Relaxed structures: Co2Si

Films of Co2Si with (100) faces were cut to different thicknesses. Each has the bulk's composition, and bare surfaces. The in-plane lattice was held at the bulk's, and all atoms relaxed.

The (100) surface of Co2Si (Pnma), 4.8 Å film, spin-polarized, relaxed in PBEsol:
12
Lattice="3.6701 0 0 0 6.9723 0 0 0 17.4409" pbc="T T F"
Co 0.918 5.043 6.757
Si 0.918 2.765 7.236
Si 2.753 6.307 7.221
Co 0.918 0.463 7.877
Co 2.753 4.015 7.928
Co 2.753 1.718 8.37
Co 0.918 5.254 9.071
Co 0.918 2.957 9.513
Co 2.753 6.509 9.564
Si 0.918 0.665 10.22
Si 2.753 4.207 10.205
Co 2.753 1.929 10.684

The (100) surface of Co2Si (Pnma), 7.2 Å film, spin-polarized, relaxed in PBEsol:
18
Lattice="3.6701 0 0 0 6.9723 0 0 0 19.8448" pbc="T T F"
Co 0.918 4.962 6.749
Co 0.918 0.43 7.296
Si 0.918 2.701 7.297
Si 2.753 6.218 7.656
Co 2.753 3.937 7.949
Co 2.753 1.614 8.42
Co 0.918 5.446 8.985
Si 0.918 0.77 9.627
Co 0.918 3.058 9.618
Si 2.753 4.256 10.217
Co 2.753 6.544 10.227
Co 2.753 1.96 10.86
Co 0.918 5.1 11.425
Co 0.918 0.451 11.896
Si 0.918 2.732 12.189
Co 2.753 3.916 12.549
Si 2.753 6.187 12.548
Co 2.753 1.476 13.096

The (100) surface of Co2Si (Pnma), 9.6 Å film, spin-polarized, relaxed in PBEsol:
24
Lattice="3.6701 0 0 0 6.9723 0 0 0 22.2487" pbc="T T F"
Co 0.918 4.979 6.741
Co 0.918 0.443 7.313
Si 0.918 2.708 7.279
Si 2.753 6.231 7.688
Co 2.753 3.944 7.934
Co 2.753 1.618 8.442
Co 0.918 5.464 8.971
Co 0.918 3.052 9.581
Si 0.918 0.762 9.675
Si 2.753 4.239 10.198
Co 2.753 6.535 10.285
Co 2.753 1.952 10.89
Co 0.918 5.021 11.359
Co 0.918 0.438 11.964
Si 0.918 2.734 12.051
Si 2.753 6.211 12.574
Co 2.753 3.92 12.668
Co 2.753 1.509 13.277
Co 0.918 5.355 13.807
Co 0.918 3.029 14.315
Si 0.918 0.741 14.561
Co 2.753 6.529 14.936
Si 2.753 4.264 14.97
Co 2.753 1.993 15.507
